Relaxed structures: Ti2Pd3In

In Ti2Pd3In, one Pd atom in 18 (next to 1 In, 6 Pd and 7 Ti) was replaced by Ni, Zn or Au. All runs used one cell of 36 atoms, in which the atoms and the lattice relaxed.

Ti2Pd3In (P-3m1), relaxed in r2SCAN (our DFT code):
{"group": "P-3m1", "cell": {"a": 4.495, "c": 11.178}, "sites": [["In", "2d", "1/3", "2/3", 0.6724], ["Pd", "2c", 0, 0, 0.2315], ["Pd", "2d", "1/3", "2/3", 0.4259], ["Pd", "2d", "1/3", "2/3", 0.9388], ["Ti", "1a", 0, 0, 0], ["Ti", "1b", 0, 0, 0.5], ["Ti", "2d", "1/3", "2/3", 0.1735]]}

Ti2Pd3In (P-3m1), relaxed in PBEsol (our DFT code):
{"group": "P-3m1", "cell": {"a": 4.465, "c": 11.095}, "sites": [["In", "2d", "1/3", "2/3", 0.3273], ["Pd", "2c", 0, 0, 0.2323], ["Pd", "2d", "1/3", "2/3", 0.0618], ["Pd", "2d", "1/3", "2/3", 0.5741], ["Ti", "1a", 0, 0, 0], ["Ti", "1b", 0, 0, 0.5], ["Ti", "2d", "1/3", "2/3", 0.8265]]}

Ti2Pd3In (P-3m1), relaxed in BEEF-vdW (VASP):
{"group": "P-3m1", "cell": {"a": 4.552, "c": 11.302}, "sites": [["In", "2d", "1/3", "2/3", 0.6725], ["Pd", "2c", 0, 0, 0.2324], ["Pd", "2d", "1/3", "2/3", 0.4246], ["Pd", "2d", "1/3", "2/3", 0.9378], ["Ti", "1a", 0, 0, 0], ["Ti", "1b", 0, 0, 0.5], ["Ti", "2d", "1/3", "2/3", 0.1725]]}

Ti2Pd3In (P-3m1), relaxed in r2SCAN+rVV10 (our DFT code):
{"group": "P-3m1", "cell": {"a": 4.48, "c": 11.122}, "sites": [["In", "2d", "1/3", "2/3", 0.3277], ["Pd", "2c", 0, 0, 0.2324], ["Pd", "2d", "1/3", "2/3", 0.0619], ["Pd", "2d", "1/3", "2/3", 0.5746], ["Ti", "1a", 0, 0, 0], ["Ti", "1b", 0, 0, 0.5], ["Ti", "2d", "1/3", "2/3", 0.8265]]}

Ti2Pd3In (P-3m1), relaxed in HSE06 (our DFT code):
{"group": "P-3m1", "cell": {"a": 4.489, "c": 11.176}, "sites": [["In", "2d", "1/3", "2/3", 0.3281], ["Pd", "2c", 0, 0, 0.2327], ["Pd", "2d", "1/3", "2/3", 0.0617], ["Pd", "2d", "1/3", "2/3", 0.5744], ["Ti", "1a", 0, 0, 0], ["Ti", "1b", 0, 0, 0.5], ["Ti", "2d", "1/3", "2/3", 0.8288]]}

Ni substituting for Pd (next to 1 In, 6 Pd and 7 Ti) in Ti2Pd3In (P-3m1), 1 in 18, relaxed in r2SCAN (our DFT code):
{"group": "P31m", "cell": {"a": 7.763, "c": 11.164}, "sites": [["In", "1a", 0, 0, 0.6824], ["In", "2b", "1/3", "2/3", 0.6685], ["In", "3c", 0, 0.3244, 0.3275], ["Ni", "1a", 0, 0, 0.9594], ["Pd", "1a", 0, 0, 0.4379], ["Pd", "2b", "1/3", "2/3", 0.4191], ["Pd", "2b", "1/3", "2/3", 0.9314], ["Pd", "3c", 0, 0.3298, 0.0597], ["Pd", "3c", 0, 0.3315, 0.5748], ["Pd", "3c", 0, 0.6556, 0.2331], ["Pd", "3c", 0, 0.6591, 0.7689], ["Ti", "1a", 0, 0, 0.1714], ["Ti", "2b", "1/3", "2/3", 0.169], ["Ti", "3c", 0, 0.325, 0.8282], ["Ti", "3c", 0, 0.6638, 0.4995], ["Ti", "3c", 0, 0.6734, 0.9993]]}

Ni substituting for Pd (next to 1 In, 6 Pd and 7 Ti) in Ti2Pd3In (P-3m1), 1 in 18, relaxed in PBEsol (our DFT code):
{"group": "P31m", "cell": {"a": 7.711, "c": 11.079}, "sites": [["In", "1a", 0, 0, 0.6844], ["In", "2b", "1/3", "2/3", 0.6676], ["In", "3c", 0, 0.3225, 0.3273], ["Ni", "1a", 0, 0, 0.9587], ["Pd", "1a", 0, 0, 0.4394], ["Pd", "2b", "1/3", "2/3", 0.4176], ["Pd", "2b", "1/3", "2/3", 0.9299], ["Pd", "3c", 0, 0.3305, 0.5752], ["Pd", "3c", 0, 0.333, 0.0602], ["Pd", "3c", 0, 0.6537, 0.2347], ["Pd", "3c", 0, 0.6576, 0.7682], ["Ti", "1a", 0, 0, 0.1724], ["Ti", "2b", "1/3", "2/3", 0.1682], ["Ti", "3c", 0, 0.3247, 0.8282], ["Ti", "3c", 0, 0.6631, 0.4995], ["Ti", "3c", 0, 0.6741, 0.9995]]}

Ni substituting for Pd (next to 1 In, 6 Pd and 7 Ti) in Ti2Pd3In (P-3m1), 1 in 18, relaxed in BEEF-vdW (VASP):
{"group": "P31m", "cell": {"a": 7.862, "c": 11.289}, "sites": [["In", "1a", 0, 0, 0.6829], ["In", "2b", "1/3", "2/3", 0.6688], ["In", "3c", 0, 0.3257, 0.3275], ["Ni", "1a", 0, 0, 0.9554], ["Pd", "1a", 0, 0, 0.4358], ["Pd", "2b", "1/3", "2/3", 0.4187], ["Pd", "2b", "1/3", "2/3", 0.932], ["Pd", "3c", 0, 0.3306, 0.5763], ["Pd", "3c", 0, 0.3312, 0.0615], ["Pd", "3c", 0, 0.6583, 0.2328], ["Pd", "3c", 0, 0.6597, 0.7674], ["Ti", "1a", 0, 0, 0.1705], ["Ti", "2b", "1/3", "2/3", 0.1686], ["Ti", "3c", 0, 0.3254, 0.8294], ["Ti", "3c", 0, 0.6635, 0.4996], ["Ti", "3c", 0, 0.6739, 0.9986]]}

Ni substituting for Pd (next to 1 In, 6 Pd and 7 Ti) in Ti2Pd3In (P-3m1), 1 in 18, relaxed in r2SCAN+rVV10 (our DFT code):
{"group": "P31m", "cell": {"a": 7.737, "c": 11.105}, "sites": [["In", "1a", 0, 0, 0.6831], ["In", "2b", "1/3", "2/3", 0.6679], ["In", "3c", 0, 0.3241, 0.3275], ["Ni", "1a", 0, 0, 0.9587], ["Pd", "1a", 0, 0, 0.4379], ["Pd", "2b", "1/3", "2/3", 0.4181], ["Pd", "2b", "1/3", "2/3", 0.9303], ["Pd", "3c", 0, 0.3308, 0.0603], ["Pd", "3c", 0, 0.331, 0.5754], ["Pd", "3c", 0, 0.6553, 0.2343], ["Pd", "3c", 0, 0.6584, 0.7682], ["Ti", "1a", 0, 0, 0.172], ["Ti", "2b", "1/3", "2/3", 0.1687], ["Ti", "3c", 0, 0.3248, 0.8281], ["Ti", "3c", 0, 0.6635, 0.4995], ["Ti", "3c", 0, 0.6736, 0.9995]]}

Ni substituting for Pd (next to 1 In, 6 Pd and 7 Ti) in Ti2Pd3In (P-3m1), 1 in 18, relaxed in HSE06 (our DFT code):
{"group": "P31m", "cell": {"a": 7.752, "c": 11.166}, "sites": [["In", "1a", 0, 0, 0.6823], ["In", "2b", "1/3", "2/3", 0.6677], ["In", "3c", 0, 0.3241, 0.3275], ["Ni", "1a", 0, 0, 0.9618], ["Pd", "1a", 0, 0, 0.4387], ["Pd", "2b", "1/3", "2/3", 0.4182], ["Pd", "2b", "1/3", "2/3", 0.9289], ["Pd", "3c", 0, 0.3315, 0.0586], ["Pd", "3c", 0, 0.3325, 0.5745], ["Pd", "3c", 0, 0.6557, 0.2354], ["Pd", "3c", 0, 0.6594, 0.7698], ["Ti", "1a", 0, 0, 0.169], ["Ti", "2b", "1/3", "2/3", 0.1666], ["Ti", "3c", 0, 0.325, 0.8294], ["Ti", "3c", 0, 0.6638, 0.4996], ["Ti", "3c", 0, 0.674, 0.0003]]}

Zn substituting for Pd (next to 1 In, 6 Pd and 7 Ti) in Ti2Pd3In (P-3m1), 1 in 18, relaxed in r2SCAN (our DFT code):
{"group": "P31m", "cell": {"a": 7.791, "c": 11.158}, "sites": [["In", "1a", 0, 0, 0.6651], ["In", "2b", "1/3", "2/3", 0.675], ["In", "3c", 0, 0.3361, 0.3267], ["Pd", "1a", 0, 0, 0.4175], ["Pd", "2b", "1/3", "2/3", 0.4278], ["Pd", "2b", "1/3", "2/3", 0.9413], ["Pd", "3c", 0, 0.3095, 0.057], ["Pd", "3c", 0, 0.3364, 0.5734], ["Pd", "3c", 0, 0.6683, 0.2357], ["Pd", "3c", 0, 0.6739, 0.7729], ["Ti", "1a", 0, 0, 0.1691], ["Ti", "2b", "1/3", "2/3", 0.1755], ["Ti", "3c", 0, 0.3348, 0.8258], ["Ti", "3c", 0, 0.6616, 0.0032], ["Ti", "3c", 0, 0.6685, 0.5013], ["Zn", "1a", 0, 0, 0.9217]]}

Zn substituting for Pd (next to 1 In, 6 Pd and 7 Ti) in Ti2Pd3In (P-3m1), 1 in 18, relaxed in PBEsol (our DFT code):
{"group": "P31m", "cell": {"a": 7.739, "c": 11.077}, "sites": [["In", "1a", 0, 0, 0.6649], ["In", "2b", "1/3", "2/3", 0.6752], ["In", "3c", 0, 0.3375, 0.3263], ["Pd", "1a", 0, 0, 0.416], ["Pd", "2b", "1/3", "2/3", 0.428], ["Pd", "2b", "1/3", "2/3", 0.9399], ["Pd", "3c", 0, 0.3134, 0.0571], ["Pd", "3c", 0, 0.3368, 0.5732], ["Pd", "3c", 0, 0.6705, 0.2374], ["Pd", "3c", 0, 0.6734, 0.7727], ["Ti", "1a", 0, 0, 0.1685], ["Ti", "2b", "1/3", "2/3", 0.1753], ["Ti", "3c", 0, 0.3354, 0.8255], ["Ti", "3c", 0, 0.6618, 0.0038], ["Ti", "3c", 0, 0.669, 0.5014], ["Zn", "1a", 0, 0, 0.9218]]}

Zn substituting for Pd (next to 1 In, 6 Pd and 7 Ti) in Ti2Pd3In (P-3m1), 1 in 18, relaxed in BEEF-vdW (VASP):
{"group": "P31m", "cell": {"a": 7.891, "c": 11.286}, "sites": [["In", "1a", 0, 0, 0.665], ["In", "2b", "1/3", "2/3", 0.6751], ["In", "3c", 0, 0.3362, 0.3266], ["Pd", "1a", 0, 0, 0.4162], ["Pd", "2b", "1/3", "2/3", 0.4269], ["Pd", "2b", "1/3", "2/3", 0.9402], ["Pd", "3c", 0, 0.3131, 0.0582], ["Pd", "3c", 0, 0.3365, 0.5748], ["Pd", "3c", 0, 0.6683, 0.2356], ["Pd", "3c", 0, 0.6735, 0.7718], ["Ti", "1a", 0, 0, 0.1687], ["Ti", "2b", "1/3", "2/3", 0.1746], ["Ti", "3c", 0, 0.3354, 0.8267], ["Ti", "3c", 0, 0.6619, 0.0031], ["Ti", "3c", 0, 0.6687, 0.5011], ["Zn", "1a", 0, 0, 0.9225]]}

Zn substituting for Pd (next to 1 In, 6 Pd and 7 Ti) in Ti2Pd3In (P-3m1), 1 in 18, relaxed in r2SCAN+rVV10 (our DFT code):
{"group": "P31m", "cell": {"a": 7.765, "c": 11.102}, "sites": [["In", "1a", 0, 0, 0.665], ["In", "2b", "1/3", "2/3", 0.6749], ["In", "3c", 0, 0.3363, 0.3267], ["Pd", "1a", 0, 0, 0.4169], ["Pd", "2b", "1/3", "2/3", 0.4273], ["Pd", "2b", "1/3", "2/3", 0.9403], ["Pd", "3c", 0, 0.3103, 0.0576], ["Pd", "3c", 0, 0.3365, 0.5738], ["Pd", "3c", 0, 0.6687, 0.2367], ["Pd", "3c", 0, 0.6738, 0.7722], ["Ti", "1a", 0, 0, 0.1691], ["Ti", "2b", "1/3", "2/3", 0.1754], ["Ti", "3c", 0, 0.3348, 0.8256], ["Ti", "3c", 0, 0.6617, 0.0034], ["Ti", "3c", 0, 0.6686, 0.5013], ["Zn", "1a", 0, 0, 0.9214]]}

Zn substituting for Pd (next to 1 In, 6 Pd and 7 Ti) in Ti2Pd3In (P-3m1), 1 in 18, relaxed in HSE06 (our DFT code):
{"group": "P31m", "cell": {"a": 7.783, "c": 11.154}, "sites": [["In", "1a", 0, 0, 0.6613], ["In", "2b", "1/3", "2/3", 0.676], ["In", "3c", 0, 0.3376, 0.3273], ["Pd", "1a", 0, 0, 0.4146], ["Pd", "2b", "1/3", "2/3", 0.4291], ["Pd", "2b", "1/3", "2/3", 0.9427], ["Pd", "3c", 0, 0.3083, 0.0578], ["Pd", "3c", 0, 0.3372, 0.5743], ["Pd", "3c", 0, 0.6695, 0.2362], ["Pd", "3c", 0, 0.6788, 0.7709], ["Ti", "1a", 0, 0, 0.1665], ["Ti", "2b", "1/3", "2/3", 0.1742], ["Ti", "3c", 0, 0.3354, 0.8282], ["Ti", "3c", 0, 0.6625, 0.0029], ["Ti", "3c", 0, 0.669, 0.5008], ["Zn", "1a", 0, 0, 0.9187]]}

Au substituting for Pd (next to 1 In, 6 Pd and 7 Ti) in Ti2Pd3In (P-3m1), 1 in 18, relaxed in r2SCAN (our DFT code):
{"group": "P31m", "cell": {"a": 7.802, "c": 11.18}, "sites": [["Au", "1a", 0, 0, 0.9405], ["In", "1a", 0, 0, 0.6714], ["In", "2b", "1/3", "2/3", 0.6718], ["In", "3c", 0, 0.333, 0.3277], ["Pd", "1a", 0, 0, 0.4259], ["Pd", "2b", "1/3", "2/3", 0.4256], ["Pd", "2b", "1/3", "2/3", 0.9391], ["Pd", "3c", 0, 0.3308, 0.0607], ["Pd", "3c", 0, 0.3332, 0.5741], ["Pd", "3c", 0, 0.6645, 0.7674], ["Pd", "3c", 0, 0.6652, 0.2315], ["Ti", "1a", 0, 0, 0.1786], ["Ti", "2b", "1/3", "2/3", 0.174], ["Ti", "3c", 0, 0.3338, 0.8254], ["Ti", "3c", 0, 0.6614, 0.0006], ["Ti", "3c", 0, 0.6663, 0.5]]}

Au substituting for Pd (next to 1 In, 6 Pd and 7 Ti) in Ti2Pd3In (P-3m1), 1 in 18, relaxed in PBEsol (our DFT code):
{"group": "P31m", "cell": {"a": 7.75, "c": 11.097}, "sites": [["Au", "1a", 0, 0, 0.9399], ["In", "1a", 0, 0, 0.6717], ["In", "2b", "1/3", "2/3", 0.6721], ["In", "3c", 0, 0.333, 0.3273], ["Pd", "1a", 0, 0, 0.426], ["Pd", "2b", "1/3", "2/3", 0.4255], ["Pd", "2b", "1/3", "2/3", 0.9385], ["Pd", "3c", 0, 0.3303, 0.0613], ["Pd", "3c", 0, 0.3333, 0.5741], ["Pd", "3c", 0, 0.6649, 0.7666], ["Pd", "3c", 0, 0.6653, 0.2324], ["Ti", "1a", 0, 0, 0.1785], ["Ti", "2b", "1/3", "2/3", 0.1741], ["Ti", "3c", 0, 0.3341, 0.8253], ["Ti", "3c", 0, 0.6611, 0.0007], ["Ti", "3c", 0, 0.6663, 0.5]]}

Au substituting for Pd (next to 1 In, 6 Pd and 7 Ti) in Ti2Pd3In (P-3m1), 1 in 18, relaxed in BEEF-vdW (VASP):
{"group": "P31m", "cell": {"a": 7.904, "c": 11.307}, "sites": [["Au", "1a", 0, 0, 0.9372], ["In", "1a", 0, 0, 0.6698], ["In", "2b", "1/3", "2/3", 0.6725], ["In", "3c", 0, 0.3337, 0.3275], ["Pd", "1a", 0, 0, 0.4227], ["Pd", "2b", "1/3", "2/3", 0.4249], ["Pd", "2b", "1/3", "2/3", 0.939], ["Pd", "3c", 0, 0.3306, 0.0618], ["Pd", "3c", 0, 0.3337, 0.5753], ["Pd", "3c", 0, 0.6662, 0.2326], ["Pd", "3c", 0, 0.6665, 0.7669], ["Ti", "1a", 0, 0, 0.1763], ["Ti", "2b", "1/3", "2/3", 0.1735], ["Ti", "3c", 0, 0.3353, 0.8262], ["Ti", "3c", 0, 0.6612, 0.0009], ["Ti", "3c", 0, 0.6666, 0.5001]]}

Au substituting for Pd (next to 1 In, 6 Pd and 7 Ti) in Ti2Pd3In (P-3m1), 1 in 18, relaxed in r2SCAN+rVV10 (our DFT code):
{"group": "P31m", "cell": {"a": 7.775, "c": 11.125}, "sites": [["Au", "1a", 0, 0, 0.9398], ["In", "1a", 0, 0, 0.6714], ["In", "2b", "1/3", "2/3", 0.6718], ["In", "3c", 0, 0.333, 0.3277], ["Pd", "1a", 0, 0, 0.4255], ["Pd", "2b", "1/3", "2/3", 0.4251], ["Pd", "2b", "1/3", "2/3", 0.9385], ["Pd", "3c", 0, 0.3304, 0.0615], ["Pd", "3c", 0, 0.3332, 0.5746], ["Pd", "3c", 0, 0.6647, 0.7664], ["Pd", "3c", 0, 0.6653, 0.2323], ["Ti", "1a", 0, 0, 0.1785], ["Ti", "2b", "1/3", "2/3", 0.1741], ["Ti", "3c", 0, 0.3339, 0.8254], ["Ti", "3c", 0, 0.6613, 0.0006], ["Ti", "3c", 0, 0.6663, 0.5]]}

Au substituting for Pd (next to 1 In, 6 Pd and 7 Ti) in Ti2Pd3In (P-3m1), 1 in 18, relaxed in HSE06 (our DFT code):
{"group": "P31m", "cell": {"a": 7.791, "c": 11.18}, "sites": [["Au", "1a", 0, 0, 0.9352], ["In", "1a", 0, 0, 0.6689], ["In", "2b", "1/3", "2/3", 0.6719], ["In", "3c", 0, 0.3341, 0.3279], ["Pd", "1a", 0, 0, 0.4232], ["Pd", "2b", "1/3", "2/3", 0.4259], ["Pd", "2b", "1/3", "2/3", 0.94], ["Pd", "3c", 0, 0.326, 0.0602], ["Pd", "3c", 0, 0.3335, 0.5741], ["Pd", "3c", 0, 0.6665, 0.7669], ["Pd", "3c", 0, 0.6669, 0.2345], ["Ti", "1a", 0, 0, 0.1736], ["Ti", "2b", "1/3", "2/3", 0.172], ["Ti", "3c", 0, 0.3353, 0.8277], ["Ti", "3c", 0, 0.661, 0.0016], ["Ti", "3c", 0, 0.6667, 0.5003]]}
